Monoclinic YSc4AlN6 from first principles

YSc4AlN6 was modelled from YSc4GaN6 (P2/m; itself made from ScN by substitution) by replacing Ga by Al.

How was it computed?
Structure relaxed by r2SCAN in the program VASP. Also run on that structure: the hybrid HSE06 (VASP). Relaxed separately: PBEsol (VASP).

Computing times, on virtual CPUs of a shared Intel Xeon server
Method | k-points | One run
r2SCAN (VASP) | 5×8×3 | 3.7 min on 2 CPUs
PBEsol (VASP) | 5×8×3 | 3.5 min on 1 CPU
mBJ (VASP) | 5×8×3 | 38 min on 1 CPU
HSE06 (VASP) | 3×5×2 | 6.5 min on 8 CPUs
One run is the wall time to compute the 12-atom cell from scratch, at fixed geometry with those k-points, plus any analysis of its bands, orbitals and charges, which differs between methods.

Where are the atoms?
data_YSc4AlN6
_symmetry_space_group_name_H-M 'P2/m'
_symmetry_Int_Tables_number 10
_cell_length_a 5.543
_cell_length_b 3.194
_cell_length_c 7.833
_cell_angle_alpha 90
_cell_angle_beta 90.28
_cell_angle_gamma 90
loop_
_atom_site_label
_atom_site_fract_x
_atom_site_fract_y
_atom_site_fract_z
N1 0.6481 0 0.1602
N2 0.1789 0.5 0.1731
N3 0 0 0.5
N4 0.5 0.5 0.5
Sc1 0.336 0 0.332
Sc2 0.1712 0.5 0.6643
Al1 0.5 0.5 0
Y1 0 0 0

Y has 6 N at 2.32 Å; Sc has 6 N at 2.20 to 2.33 Å; Al has 6 N at 2.19 to 2.24 Å.

What is known of its stability?
At 0 K, the machine-learned potential PET-MAD-S 1.6 finds it unstable, with imaginary vibration at the zone centre (down to 51i cm⁻¹).

What does the calculation predict?
Property | Method and value
Band gap (eV) | r2SCAN gives 0.56, HSE06 gives 1.18, PBEsol gives 0.04
Formation energy (eV/atom) | r2SCAN gives −1.932, PBEsol gives −1.823
Volume per atom (Å³) | r2SCAN gives 11.56, PBEsol gives 11.32
Harmonic-mean hole mass (m_e) | r2SCAN gives 0.37

In r2SCAN the gap is direct; the valence edge is mainly N p; the conduction edge is mainly Sc d and Y d.